Relaxed structures: Y2PdGe2

One point defect at a time was put into Y2PdGe2: Pd-on-Ge antisite; Y vacancy; Pd-on-Y antisite. The perfect cell has 30 atoms. Its lattice was held, and the atoms relaxed.

Y2PdGe2 (P4/mbm), relaxed in PBEsol:
{"group": "P4/mbm", "cell": {"a": 6.756, "c": 4.372}, "sites": [["Ge", "4h", 0.1366, 0.3634, 0.5], ["Pd", "2b", 0, 0, 0.5], ["Y", "4g", 0.1722, 0.6722, 0]]}

A neutral Pd-on-Ge antisite in Y2PdGe2 (P4/mbm), 30-atom cell, relaxed in r2SCAN:
{"group": "Amm2", "cell": {"a": 13.102, "b": 9.719, "c": 9.719}, "sites": [["Ge", "2a", 0, 0, 0.1283], ["Ge", "4c", 0.3312, 0, 0.865], ["Ge", "4c", 0.3328, 0, 0.1346], ["Ge", "4d", 0, 0.1351, 0.4977], ["Ge", "8f", 0.3322, 0.1341, 0.5021], ["Pd", "2a", 0, 0, 0.8691], ["Pd", "4d", 0, 0.2401, 0.2444], ["Pd", "8f", 0.3331, 0.2492, 0.2511], ["Y", "2b", 0.5, 0, 0.3277], ["Y", "2b", 0.5, 0, 0.6741], ["Y", "4c", 0.1613, 0, 0.6741], ["Y", "4c", 0.1652, 0, 0.3267], ["Y", "4e", 0.5, 0.1729, 0.9999], ["Y", "8f", 0.1656, 0.1733, 0.0008]]}

A neutral Pd-on-Ge antisite in Y2PdGe2 (P4/mbm), 30-atom cell, relaxed in PBEsol:
{"group": "Amm2", "cell": {"a": 13.117, "b": 9.555, "c": 9.555}, "sites": [["Ge", "2a", 0, 0, 0.129], ["Ge", "4c", 0.3313, 0, 0.8633], ["Ge", "4c", 0.3327, 0, 0.1362], ["Ge", "4d", 0, 0.1363, 0.4976], ["Ge", "8f", 0.3323, 0.1357, 0.5021], ["Pd", "2a", 0, 0, 0.8686], ["Pd", "4d", 0, 0.2408, 0.2449], ["Pd", "8f", 0.3328, 0.2492, 0.2511], ["Y", "2b", 0.5, 0, 0.3285], ["Y", "2b", 0.5, 0, 0.6733], ["Y", "4c", 0.1613, 0, 0.6737], ["Y", "4c", 0.1648, 0, 0.3275], ["Y", "4e", 0.5, 0.172, 0.0002], ["Y", "8f", 0.1657, 0.1728, 0.0002]]}

A neutral Y vacancy in Y2PdGe2 (P4/mbm), 30-atom cell, relaxed in r2SCAN:
{"group": "Amm2", "cell": {"a": 13.102, "b": 9.719, "c": 9.719}, "sites": [["Ge", "2b", 0.5, 0, 0.1357], ["Ge", "2b", 0.5, 0, 0.8676], ["Ge", "4c", 0.1608, 0, 0.853], ["Ge", "4c", 0.1644, 0, 0.1337], ["Ge", "4e", 0.5, 0.1356, 0.4985], ["Ge", "8f", 0.1645, 0.1328, 0.5048], ["Pd", "4e", 0.5, 0.2495, 0.7493], ["Pd", "8f", 0.174, 0.2462, 0.2513], ["Y", "2a", 0, 0, 0.3408], ["Y", "4c", 0.3317, 0, 0.3275], ["Y", "4c", 0.3357, 0, 0.6731], ["Y", "4d", 0, 0.1706, 0.9961], ["Y", "8f", 0.3315, 0.1727, 0.9993]]}

A neutral Y vacancy in Y2PdGe2 (P4/mbm), 30-atom cell, relaxed in PBEsol:
{"group": "Amm2", "cell": {"a": 13.117, "b": 9.555, "c": 9.555}, "sites": [["Ge", "2b", 0.5, 0, 0.1383], ["Ge", "2b", 0.5, 0, 0.8668], ["Ge", "4c", 0.1597, 0, 0.85], ["Ge", "4c", 0.1641, 0, 0.1334], ["Ge", "4e", 0.5, 0.1371, 0.4981], ["Ge", "8f", 0.1641, 0.1339, 0.5061], ["Pd", "4e", 0.5, 0.2493, 0.7493], ["Pd", "8f", 0.1731, 0.246, 0.2517], ["Y", "2a", 0, 0, 0.3393], ["Y", "4c", 0.3306, 0, 0.3279], ["Y", "4c", 0.3363, 0, 0.6728], ["Y", "4d", 0, 0.1708, 0.996], ["Y", "8f", 0.3313, 0.1721, 0.9994]]}

A neutral Pd-on-Y antisite in Y2PdGe2 (P4/mbm), 30-atom cell, relaxed in r2SCAN:
30
Lattice="6.8727 0 0 0 6.8727 0 0 0 13.1016" pbc="T T T"
Y 2.236 1.214 -0.001
Y 5.776 2.3 -0.001
Pd 1.211 5.263 -0.001
Y 4.581 5.644 -0.001
Ge 4.313 0.87 2.121
Ge 6.039 4.377 2.116
Pd 6.826 0.016 2.215
Ge 0.936 2.53 2.171
Pd 3.482 3.41 2.235
Ge 2.412 5.835 2.168
Y 2.24 1.163 4.344
Y 5.674 2.226 4.283
Y 4.616 5.66 4.314
Y 1.178 4.593 4.443
Ge 4.387 0.923 6.55
Ge 0.883 2.448 6.55
Pd 3.404 3.403 6.55
Ge 5.89 4.32 6.55
Ge 2.544 5.95 6.55
Pd 6.863 6.826 6.55
Y 1.178 4.593 8.657
Y 2.24 1.163 8.756
Y 5.674 2.226 8.817
Y 4.616 5.66 8.787
Pd 6.826 0.016 10.885
Ge 0.936 2.53 10.929
Pd 3.482 3.41 10.866
Ge 2.412 5.835 10.932
Ge 4.313 0.87 10.98
Ge 6.039 4.377 10.984

A neutral Pd-on-Y antisite in Y2PdGe2 (P4/mbm), 30-atom cell, relaxed in PBEsol:
30
Lattice="6.7564 0 0 0 6.7564 0 0 0 13.1167" pbc="T T T"
Y 2.182 1.161 -0.001
Y 5.669 2.259 -0.001
Pd 1.103 5.036 -0.001
Y 4.488 5.547 -0.001
Ge 4.24 0.86 2.117
Ge 5.941 4.326 2.114
Pd 6.723 0.031 2.18
Ge 0.949 2.501 2.164
Pd 3.433 3.357 2.196
Ge 2.343 5.719 2.154
Y 2.213 1.142 4.343
Y 5.588 2.199 4.262
Y 4.537 5.576 4.312
Y 1.157 4.516 4.463
Ge 4.34 0.937 6.558
Ge 0.876 2.396 6.558
Pd 3.344 3.353 6.558
Ge 5.778 4.257 6.558
Ge 2.506 5.856 6.558
Pd 6.755 6.71 6.558
Y 1.157 4.516 8.652
Y 2.213 1.142 8.772
Y 4.537 5.576 8.804
Y 5.588 2.199 8.854
Pd 6.723 0.031 10.935
Pd 3.433 3.357 10.919
Ge 4.24 0.86 10.999
Ge 0.949 2.501 10.952
Ge 5.941 4.326 11.001
Ge 2.343 5.719 10.962
